Computed properties of Pb3ZnS2Te2 (R3m)

Pb3ZnS2Te2 was derived from Cd3HgS2Te2 (R3m; itself made from CdS by substitution) by replacing Hg by Zn, then replacing Cd by Pb.

Method
HSE06: hybrid DFT (our DFT code), gave the structure
r2SCAN: meta-GGA DFT (our DFT code), relaxed for itself
PET-OMat-S: machine-learned potential, relaxed for itself
LAK: meta-GGA DFT (VASP), at the HSE06 geometry

Computing times, on virtual CPUs of a shared AMD EPYC server
Method | k-points | One run
HSE06 (our DFT code) | 5×5×5 | 82 s on 6 CPUs
HSE06 (VASP) | 4×4×4 | not given
r2SCAN (our DFT code) | 6×6×6 | 99 s on 1 CPU
LAK (VASP) | 6×6×6 | not given
DD-RSH-CAM (VASP) | 4×4×4 | not given
PET-OMat-S | n/a | under 1 s on 1 CPU
One run is the wall time to compute the 8-atom cell from scratch, at fixed geometry with those k-points, plus any analysis of its bands, orbitals and charges, which differs between methods. One run of DD-RSH-CAM (VASP) leaves out the run for its permittivity. Semilocal runs correct the energies, forces and stresses of HSE06 (our DFT code) and HSE06 (VASP) for a coarse k-mesh, and a single run's time leaves them out.

A machine-learned potential finds that this structure, once disturbed, distorts and gains at least 105 meV per atom. Spin-orbit coupling is left out of the properties listed below, though the crystal holds Pb and Te. The formation energy's elemental references include the S8 molecule.

Structure
Trigonal, R3m (No. 160, hexagonal axes), with a = 4.363 Å, c = 52.505 Å
S 3a (0, 0, 0.9488), 3a (0, 0, 0.4344)
Pb 3a (0, 0, 0.2597), 3a (0, 0, 0.4951), 3a (0, 0, 0.7446)
Te 3a (0, 0, 0.1941), 3a (0, 0, 0.6777)
Zn 3a (0, 0, 0.9955)

Zn has 1 S at 2.45 and 3 Te at 2.65 Å.

Stability
At 0 K, PET-OMat-S finds a vibration that is very soft or unstable.

Properties
Band gap (eV): HSE06 gives 1.26, r2SCAN gives 0.90, LAK gives 0.95
Formation energy (eV/atom): HSE06 gives −0.405, r2SCAN gives −0.445, PET-OMat-S gives −0.374
Volume per atom (Å³): HSE06 gives 36.06, r2SCAN gives 35.69, PET-OMat-S gives 36.61
Harmonic-mean electron mass (m_e): r2SCAN gives 0.633

In HSE06 the gap is indirect; the conduction edge is mainly Pb p. The hybrid DD-RSH-CAM in the program VASP disagrees on the band gap, giving 1.59 eV.